Relaxed structures: CsMnCl3

In CsMnCl3, every Mn atom was replaced by Mg, Co or Ni. Each began in the structure of CsMnCl3, and the atoms and the lattice relaxed within its symmetry.

CsMnCl3 (R-3m), spin-polarized, not the ground state, relaxed in LDA (CP2K):
{"group": "R-3m", "cell": {"a": 7.041, "c": 26.409}, "sites": [["Cl", "9e", 0, 0.5, 0], ["Cl", "18h", 0.0127, 0.5063, 0.2236], ["Cs", "3a", 0, 0, 0], ["Cs", "6c", 0, 0, 0.2201], ["Mn", "3b", 0, 0, 0.5], ["Mn", "6c", 0, 0, 0.3849]]}

CsMgCl3 (R-3m), relaxed in LDA (CP2K):
{"group": "R-3m", "cell": {"a": 7.053, "c": 26.814}, "sites": [["Cl", "9e", 0, 0.5, 0], ["Cl", "18h", 0.0124, 0.5062, 0.2238], ["Cs", "3a", 0, 0, 0], ["Cs", "6c", 0, 0, 0.2198], ["Mg", "3b", 0, 0, 0.5], ["Mg", "6c", 0, 0, 0.3846]]}

CsCoCl3 (R-3m), spin-polarized, not the ground state, relaxed in PBEsol (VASP):
{"group": "R-3m", "cell": {"a": 7.063, "c": 25.687}, "sites": [["Cl", "9e", 0, 0.5, 0], ["Cl", "18h", 0.025, 0.5125, 0.2234], ["Co", "3b", 0, 0, 0.5], ["Co", "6c", 0, 0, 0.3872], ["Cs", "3a", 0, 0, 0], ["Cs", "6c", 0, 0, 0.2221]]}

CsNiCl3 (R-3m), spin-polarized, relaxed in LDA (CP2K) (doubtful):
{"group": "R-3m", "cell": {"a": 6.822, "c": 25.019}, "sites": [["Cl", "9e", 0, 0.5, 0], ["Cl", "18h", 0.024, 0.512, 0.2248], ["Cs", "3a", 0, 0, 0], ["Cs", "6c", 0, 0, 0.2203], ["Ni", "3b", 0, 0, 0.5], ["Ni", "6c", 0, 0, 0.3842]]}

CsCoCl3 (R-3m), held on the lattice of CsMnCl3, spin-polarized, relaxed in PBEsol (VASP):
{"group": "R-3m", "cell": {"a": 7.203, "c": 26.948}, "sites": [["Cl", "9e", 0, 0.5, 0], ["Cl", "18h", 0.0347, 0.5174, 0.2234], ["Co", "3b", 0, 0, 0.5], ["Co", "6c", 0, 0, 0.3885], ["Cs", "3a", 0, 0, 0], ["Cs", "6c", 0, 0, 0.2261]]}
